Crystal record: Cs3SO4F (I4/mcm)

Cs3SO4F was modelled from K3SeO4F (I4/mcm) by replacing K by Cs, then replacing Se by S.

Method
The geometry is from r2SCAN (VASP, 520 eV cutoff) under symmetry constraints. Values from the hybrid HSE06 (VASP), PBEsol (GPAW) and the machine-learned potential SevenNet-0 follow a separate relaxation.

Computing times, on virtual CPUs of a shared Intel Xeon server
Method | k-points | One run
r2SCAN (VASP) | 4×4×4 | not given
PBEsol (GPAW) | 4×4×4 | 4.7 min on 8 CPUs
MVS (VASP) | 4×4×4 | not given
HSE12s (VASP) | 2×2×2 | not given
HSE06 (VASP) | 2×2×2 | not given
SevenNet-0 | n/a | under 1 s on 1 CPU
One run is the wall time to compute the 18-atom cell from scratch, at fixed geometry with those k-points, plus any analysis of its bands, orbitals and charges, which differs between methods. Semilocal runs correct the energies, forces and stresses of HSE06 (VASP) for a coarse k-mesh, and a single run's time leaves them out.

The formation energy's elemental references include the S8 molecule. The HSE06 k-mesh is coarse, which can put its gap about 0.05 eV off.

Structure
{"space_group": "I4/mcm (No. 140)", "abc_angstrom": [8.021, 8.021, 11.906], "angles": [90, 90, 90], "sites": [["O", "16l", 0.1068, 0.3932, 0.1779], ["F", "4c", 0, 0, 0], ["Cs", "4a", 0, 0, 0.25], ["Cs", "8h", 0.3096, 0.1904, 0], ["S", "4b", 0, 0.5, 0.25]]}

S has 4 O at 1.48 Å.

Properties
Band gap (eV): r2SCAN gives 6.03, HSE06 gives 6.83, PBEsol gives 5.31
Formation energy (eV/atom): r2SCAN gives −2.265, HSE06 gives −2.160, PBEsol gives −2.121, SevenNet-0 gives −2.072
Volume per atom (Å³): r2SCAN gives 21.28, HSE06 gives 21.84, PBEsol gives 20.71, SevenNet-0 gives 22.34
Bulk modulus (GPa): r2SCAN gives 28, PBEsol gives 28, SevenNet-0 gives 22
Harmonic-mean electron mass (m_e): r2SCAN gives 0.418, HSE06 gives 0.419
Shear modulus (GPa): r2SCAN gives 14, PBEsol gives 13, SevenNet-0 gives 9
Debye temperature from elasticity (K): r2SCAN gives 210, PBEsol gives 204, SevenNet-0 gives 176

In r2SCAN the gap is direct; the valence edge is mainly O p; the conduction edge is mainly Cs s and O s.

Stability
At 0 K, PBEsol in the program VASP finds no imaginary vibration at the zone centre.